Computed properties of Na2SbNbO6 (P4/mmm)

Na2SbNbO6 was built from K2TaNbO6 (P4/mmm; itself made from KNbO3 by substitution) by replacing Ta by Sb, then replacing K by Na.

Structure relaxed by PBEsol in the program Quantum ESPRESSO. Also run on that structure: G0W0@PBE (VASP). Relaxed separately: the machine-learned potential MACE-MPA-0.

Computing times, on virtual CPUs of a shared server
Method | k-points | One run
PBEsol (Quantum ESPRESSO) | 7×7×3 | 2 min on 2 CPUs
SCAN (VASP) | 7×7×3 | not given
HSEsol (VASP) | 4×4×2 | not given
G0W0@PBE (VASP) | 3×3×2 | not given
MACE-MPA-0 | n/a | under 1 s on 1 CPU
One run is the wall time to compute the 10-atom cell from scratch, at fixed geometry with those k-points, plus any analysis of its bands, orbitals and charges, which differs between methods.

A machine-learned potential finds that this structure, once disturbed, distorts and gains at least 40 meV per atom. The G0W0@PBE k-mesh misses a band edge, which was reached by a step of 0.38 eV along the PBEsol bands.

The crystal is tetragonal (P4/mmm). Its primitive cell in JSON:
{"lattice_angstrom": [[3.9417, 0.0, 0.0], [0.0, 3.9417, 0.0], [0.0, 0.0, 7.8448]], "species": ["O", "O", "O", "O", "O", "O", "Na", "Na", "Nb", "Sb"], "fractional": [[0.0, 0.5, 0.0], [0.5, 0.0, 0.0], [0.5, 0.5, 0.7501], [0.0, 0.5, 0.5], [0.5, 0.0, 0.5], [0.5, 0.5, 0.2499], [0.0, 0.0, 0.7502], [0.0, 0.0, 0.2498], [0.5, 0.5, 0.0], [0.5, 0.5, 0.5]]}

At 0 K, PBEsol finds it unstable, with imaginary vibration at the zone centre (down to 126i cm⁻¹).

Band gap (eV): PBEsol gives 1.01, G0W0@PBE gives 2.43
Formation energy (eV/atom): PBEsol gives −2.044, MACE-MPA-0 gives −2.110
Volume per atom (Å³): PBEsol gives 12.19, MACE-MPA-0 gives 12.65
Bulk modulus (GPa): MACE-MPA-0 gives 165

In PBEsol the gap is indirect; the valence edge is mainly O p.